Relaxed structures: TaAs

Biaxial strain was applied to TaAs in the (110) plane. Positive strain is tensile. The atoms and the rest of the lattice relaxed, so that the only stress is the imposed one.

TaAs (I41md), -3% biaxial strain in the (110) plane, relaxed in PBEsol (VASP):
{"group": "Fdd2", "cell": {"a": 4.708, "b": 4.918, "c": 11.253}, "sites": [["As", "8a", 0, 0, 0.1683], ["Ta", "8a", 0, 0, 0.7491]]}

TaAs (I41md), -1.5% biaxial strain in the (110) plane, relaxed in PBEsol (VASP):
{"group": "Fdd2", "cell": {"a": 4.781, "b": 4.886, "c": 11.427}, "sites": [["As", "8a", 0, 0, 0.168], ["Ta", "8a", 0, 0, 0.7494]]}

TaAs (I41md), +1.5% biaxial strain in the (110) plane, relaxed in PBEsol (VASP):
{"group": "Fdd2", "cell": {"a": 4.824, "b": 4.927, "c": 11.776}, "sites": [["As", "8a", 0, 0, 0.0827], ["Ta", "8a", 0, 0, 0.4999]]}

TaAs (I41md), +3% biaxial strain in the (110) plane, relaxed in PBEsol (VASP):
{"group": "Fdd2", "cell": {"a": 4.796, "b": 4.999, "c": 11.95}, "sites": [["As", "8a", 0, 0, 0.083], ["Ta", "8a", 0, 0, 0.4995]]}

TaAs (I41md), +3% biaxial strain in the (110) plane, other dimensions held, relaxed in PBEsol (VASP):
{"group": "Fdd2", "cell": {"a": 4.854, "b": 4.999, "c": 11.95}, "sites": [["As", "8a", 0, 0, 0.0828], ["Ta", "8a", 0, 0, 0.4998]]}
